Relaxed structures: Co2N

Films of Co2N with (11-20) faces were cut to different thicknesses. Each has the bulk's composition, and bare surfaces. The in-plane lattice was held at the bulk's, and all atoms relaxed.

Co2N (P-31m), relaxed in PBEsol:
{"group": "P-31m", "cell": {"a": 4.627, "c": 4.234}, "sites": [["Co", "6k", 0, 0.3351, 0.2493], ["N", "1a", 0, 0, 0], ["N", "2d", "1/3", "2/3", 0.5]]}

The (11-20) surface of Co2N (P-31m), 4.6 Å film, spin-polarized, relaxed in PBEsol:
18
Lattice="4.2337 0 0 0 8.0149 0 0 0 16.8643" pbc="T T F"
Co 1.163 0 6.731
Co 1.014 2.756 6.77
Co 1.014 5.258 6.77
N 2.138 1.409 7.124
N 2.138 6.606 7.124
N 4.148 4.007 7.431
Co 3.277 0 7.812
Co 3.103 2.646 8.045
Co 3.103 5.369 8.045
Co 1.131 1.361 8.819
Co 1.131 6.654 8.819
Co 0.956 4.007 9.052
N 0.086 0 9.434
N 2.096 2.598 9.74
N 2.096 5.417 9.74
Co 3.22 1.251 10.094
Co 3.07 4.007 10.133
Co 3.22 6.764 10.094

The (11-20) surface of Co2N (P-31m), 6.9 Å film, spin-polarized, relaxed in PBEsol (doubtful):
27
Lattice="4.2337 0 0 0 8.0149 0 0 0 19.1779" pbc="T T F"
Co 1.052 2.712 6.722
Co 1.052 5.303 6.722
Co 1.114 0 6.777
N 2.132 1.387 7.202
N 2.132 6.628 7.202
N 4.183 4.007 7.3
Co 3.232 0 7.92
Co 3.174 2.662 8.032
Co 3.174 5.353 8.032
Co 1.067 1.343 8.842
Co 1.067 6.672 8.842
Co 1.035 4.007 8.872
N 0 0 9.589
N 2.117 2.659 9.589
N 2.117 5.355 9.589
Co 3.167 1.343 10.336
Co 3.199 4.007 10.306
Co 3.167 6.672 10.336
Co 1.06 2.662 11.146
Co 1.06 5.353 11.146
Co 1.002 0 11.258
N 0.051 4.007 11.878
N 2.102 1.387 11.976
N 2.102 6.628 11.976
Co 3.119 0 12.401
Co 3.182 2.712 12.456
Co 3.182 5.303 12.456

The (11-20) surface of Co2N (P-31m), 9.3 Å film, spin-polarized, relaxed in PBEsol:
36
Lattice="4.2337 0 0 0 8.0149 0 0 0 21.4916" pbc="T T F"
Co 1.026 2.702 6.737
Co 1.026 5.312 6.737
Co 1.122 0 6.762
N 2.139 1.392 7.191
N 2.139 6.623 7.191
N 4.179 4.007 7.319
Co 3.235 0 7.888
Co 3.153 2.669 8.052
Co 3.153 5.346 8.052
Co 1.083 1.357 8.833
Co 1.083 6.658 8.833
Co 1.015 4.007 8.897
N 0 0 9.522
N 2.12 2.671 9.62
N 2.12 5.344 9.62
Co 3.203 1.337 10.339
Co 3.203 6.678 10.339
Co 3.161 4.007 10.398
Co 1.073 0 11.094
Co 1.031 2.671 11.152
Co 1.031 5.344 11.152
N 2.114 1.337 11.872
N 2.114 6.678 11.872
N 0 4.007 11.969
Co 3.219 0 12.594
Co 3.151 2.651 12.659
Co 3.151 5.364 12.659
Co 1.081 1.339 13.439
Co 1.081 6.676 13.439
Co 0.999 4.007 13.603
N 0.055 0 14.173
N 2.095 2.616 14.301
N 2.095 5.399 14.301
Co 3.112 4.007 14.73
Co 3.207 1.305 14.755
Co 3.207 6.71 14.755
